Tetragonal Pb4MgS5 from first principles

This crystal was built from Pb4CdS5 (I4) by replacing Cd by Mg.

Structure relaxed by HSE06 in the program VASP. Relaxed separately: r2SCAN (VASP), the machine-learned potential PET-OMAD-S and LAK (VASP).

Computing times, on virtual CPUs of a shared Intel Xeon server
Method | k-points | One run
HSE06 (VASP) | 3×3×3 | 6 min on 16 CPUs
r2SCAN (VASP) | 5×5×5 | 4.8 min on 4 CPUs
LAK (VASP) | 5×5×5 | 2.8 min on 6 CPUs
PET-OMAD-S | n/a | under 1 s on 1 CPU
One run is the wall time to compute the 10-atom cell from scratch, at fixed geometry with those k-points, plus any analysis of its bands, orbitals and charges, which differs between methods. Semilocal runs correct the energies, forces and stresses of HSE06 (VASP) for a coarse k-mesh, and a single run's time leaves them out.

Spin-orbit coupling is left out of the properties listed below, though the crystal holds Pb. The formation energy's elemental references include the S8 molecule. The HSE06 k-mesh is coarse, which can put its gap about 0.05 eV off.

The crystal is tetragonal, I4 (No. 79), with a = 9.207 Å, c = 5.924 Å. Its sites are S 2a (0, 0, 0.030), 8c (0.403, 0.232, 0.009); Mg 2a (0, 0, 0.465); Pb 8c (0.105, 0.296, 0.000). Mg has 6 S at 2.58 to 3.35 Å; Pb has 6 S at 2.80 to 3.26 Å.

Band gap (eV): HSE06 gives 1.62, r2SCAN gives 1.37, LAK gives 1.86
Formation energy (eV/atom): HSE06 gives −0.718, r2SCAN gives −0.840, PET-OMAD-S gives −0.707, LAK gives −0.929
Volume per atom (Å³): HSE06 gives 25.11, r2SCAN gives 25.16, PET-OMAD-S gives 24.29, LAK gives 26.63
Bulk modulus (GPa): PET-OMAD-S gives 50
Harmonic-mean electron mass (m_e): HSE06 gives 0.250, r2SCAN gives 0.262, LAK gives 0.328
Harmonic-mean hole mass (m_e): HSE06 gives 0.32, r2SCAN gives 0.34, LAK gives 0.51
Shear modulus (GPa): PET-OMAD-S gives 25
Debye temperature from elasticity (K): PET-OMAD-S gives 217
Highest TO phonon at Γ (cm⁻¹): PET-OMAD-S gives 235

In HSE06 the gap is indirect. PBEsol in the program VASP disagrees on the band gap, giving 0.87 eV.

At 0 K, PBEsol in the program VASP finds no imaginary vibration at the zone centre.